Relaxed structures: YAl2Ge2

In YAl2Ge2, every Y atom was replaced by Mg, Ca or Er. Each began in the structure of YAl2Ge2, and the atoms and the lattice relaxed within its symmetry.

MgAl2Ge2 (P-3m1), relaxed in PBEsol (VASP):
{"group": "P-3m1", "cell": {"a": 4.095, "c": 6.712}, "sites": [["Al", "2d", "1/3", "2/3", 0.6316], ["Ge", "2d", "1/3", "2/3", 0.2375], ["Mg", "1a", 0, 0, 0]]}

ErAl2Ge2 (P-3m1), spin-polarized, relaxed in PBEsol (VASP):
{"group": "P-3m1", "cell": {"a": 4.194, "c": 6.676}, "sites": [["Al", "2d", "1/3", "2/3", 0.6396], ["Er", "1a", 0, 0, 0], ["Ge", "2d", "1/3", "2/3", 0.2516]]}

CaAl2Ge2 (P-3m1), held on the lattice of YAl2Ge2, relaxed in PBEsol (VASP):
{"group": "P-3m1", "cell": {"a": 4.237, "c": 6.538}, "sites": [["Al", "2d", "1/3", "2/3", 0.6417], ["Ca", "1a", 0, 0, 0], ["Ge", "2d", "1/3", "2/3", 0.2499]]}
